Orthorhombic Li2Ba2PAs from first principles

The starting structure is that of LiBaAs (P-6m2), with half of the As replaced by P in one ordered arrangement.

The geometry is from PBE (VASP, 520 eV cutoff) under symmetry constraints. Values from the machine-learned potential PET-MAD-S 1.6 follow a separate relaxation.

Computing times, on virtual CPUs of a shared server
Method | k-points | One run
PBE (VASP) | 6×6×3 | 1.7 min on 1 CPU
PET-MAD-S 1.6 | n/a | under 1 s on 1 CPU
One run is the wall time to compute the 6-atom cell from scratch, at fixed geometry with those k-points, plus any analysis of its bands, orbitals and charges, which differs between methods.

The formation energy's elemental references include orthorhombic P.

Orthorhombic, Pmm2 (No. 25), with a = 4.489 Å, b = 4.575 Å, c = 7.774 Å
Li 1d (1/2, 1/2, 0.673), 1b (0, 1/2, 0.160)
P 1b (0, 1/2, 0.833)
As 1d (1/2, 1/2, 0.333)
Ba 1c (1/2, 0, 0.997), 1a (0, 0, 0.503)

At 0 K, PBE finds no imaginary vibration at the zone centre.

Band gap (eV): PBE gives 0.64
Formation energy (eV/atom): PBE gives −0.919, PET-MAD-S 1.6 gives −1.110
Volume per atom (Å³): PBE gives 26.61, PET-MAD-S 1.6 gives 26.29
Bulk modulus (GPa): PBE gives 36, PET-MAD-S 1.6 gives 37
Harmonic-mean electron mass (m_e): PBE gives 0.152
Harmonic-mean hole mass (m_e): PBE gives 0.18
Shear modulus (GPa): PBE gives 24, PET-MAD-S 1.6 gives 24
Debye temperature from elasticity (K): PBE gives 265, PET-MAD-S 1.6 gives 265
Highest TO phonon at Γ (cm⁻¹): PBE gives 359, PET-MAD-S 1.6 gives 362

In PBE the gap is direct; the valence edge is mainly As p and P p; the conduction edge is mainly Ba d.